Computed properties of HfTi2Co2Li3 (Ama2)

HfTi2Co2Li3 was modelled from Hf3Co2Cu3 (P-62m) by replacing Cu by Li, then replacing 66.7% of the Hf by Ti in an ordered pattern.

VASP relaxed the cell in r2SCAN, with PBE PAW potentials (Li_sv, Ti_sv, Co, Hf_pv), a 520 eV cutoff, Gaussian smearing of 0.1 eV. That geometry also served for OFR2 (VASP). A copy was also relaxed with PBEsol (VASP) and the machine-learned potential MACE-MPA-0.

Computing times, on virtual CPUs of a shared Intel Xeon server
Method | k-points | One run
r2SCAN (VASP) | 5×5×5 | not given
r2SCAN (GPAW) | 5×5×5 | 18 min on 8 CPUs
PBEsol (VASP) | 5×5×5 | not given
OFR2 (VASP) | 5×5×5 | not given
MACE-MPA-0 | n/a | under 1 s on 1 CPU
One run is the wall time to compute the 16-atom cell from scratch, at fixed geometry with those k-points, plus any analysis of its bands, orbitals and charges, which differs between methods.

The properties listed below are for a state with no moment on Co. OFR2 is an orbital-free form of r2SCAN, made for metals, which takes the density's Laplacian in place of the kinetic energy density. The density of states is a broadened average over interpolated bands, and can be 20% or more from the value at the Fermi level itself. The k-mesh alone can make changes of about 3% in the density of states, so its trend here is hardly resolved.

The crystal is orthorhombic, Ama2 (No. 40), with a = 5.880 Å, b = 12.007 Å, c = 6.936 Å. Its sites are Co 8c (0.500, 0.1619, 0.499); Li 4a (0, 0, 0.785), 8c (0.001, 0.1055, 0.107); Ti 4b (1/4, 0.0001, 0.444), 4b (1/4, 0.2757, 0.277); Hf 4b (1/4, 0.2208, 0.781).

Property | Method and value
Formation energy (eV/atom) | r2SCAN gives 0.039, PBEsol gives −0.019, MACE-MPA-0 gives −0.014
Volume per atom (Å³) | r2SCAN gives 15.30, PBEsol gives 14.93, MACE-MPA-0 gives 15.70
Bulk modulus (GPa) | MACE-MPA-0 gives 67
Density of states within 0.4 eV of E_F (states/eV per atom) | r2SCAN gives 0.70, PBEsol gives 0.79, OFR2 gives 0.76

It has no band gap in r2SCAN, and the states at the Fermi level are mainly Ti d and Co d.

At 0 K, MACE-MPA-0 finds no imaginary vibration at the zone centre. In r2SCAN it is unstable against its elements.